Crystal record: ScPt6Cd (P4/mmm)

This crystal was modelled from ScPt6Zn (P4/mmm) by replacing Zn by Cd.

How was it computed?
Structure relaxed by r2SCAN in our DFT code. Relaxed separately: the hybrid HSE06 (our DFT code), PBEsol (our DFT code) and the machine-learned potential SevenNet-l3i5.

Computing times, on virtual CPUs of a shared AMD EPYC server
Method | k-points | One run
r2SCAN (our DFT code) | 10×10×5 | 75 s on 1 CPU
PBEsol (our DFT code) | 10×10×5 | 44 s on 1 CPU
SCAN+rVV10 (VASP) | 10×10×5 | not given
r2SCAN+SOC (our DFT code) | 10×10×5 | 62 s on 2 CPUs
HSEsol (our DFT code) | 8×8×4 | 52 s on 6 CPUs
HSE06 (our DFT code) | 8×8×4 | 61 s on 6 CPUs
SevenNet-l3i5 | n/a | under 1 s on 1 CPU
One run is the wall time to compute the 8-atom cell from scratch, at fixed geometry with those k-points, plus any analysis of its bands, orbitals and charges, which differs between methods.

HSE06 tends to make a metal's bands too wide and its moments too large, so a GGA is often nearer to measurement. The density of states is a broadened average over interpolated bands, and can be 20% or more from the value at the Fermi level itself.

Where are the atoms?
The crystal is tetragonal, P4/mmm (No. 123), with a = 3.987 Å, c = 8.000 Å. Its sites are Sc 1a (0, 0, 0); Cd 1b (0, 0, 1/2); Pt 1c (1/2, 1/2, 0), 1d (1/2, 1/2, 1/2), 4i (0, 1/2, 0.245).

What does the calculation predict?
Property | r2SCAN | HSE06 | PBEsol | SevenNet-l3i5
Formation energy (eV/atom) | −0.698 | −0.764 | −0.637 | −0.648
Volume per atom (Å³) | 15.89 | 15.80 | 15.58 | 16.41
Bulk modulus (GPa) | 214 | 213 | 225 | 195
Density of states at E_F (states/eV per atom) | 0.81 | 0.66 | 0.82 | n/a
Shear modulus (GPa) | 80 | 74 | 88 | 60
Debye temperature from elasticity (K) | 285 | 275 | 298 | 249
Highest phonon at Γ (cm⁻¹) | n/a | 251 | 256 | 238

It has no band gap in r2SCAN, and the states at the Fermi level are mainly Pt d. It has none in HSEsol or HSE06 either.

What is known of its stability?
At 0 K, PBEsol finds no imaginary vibration at the zone centre.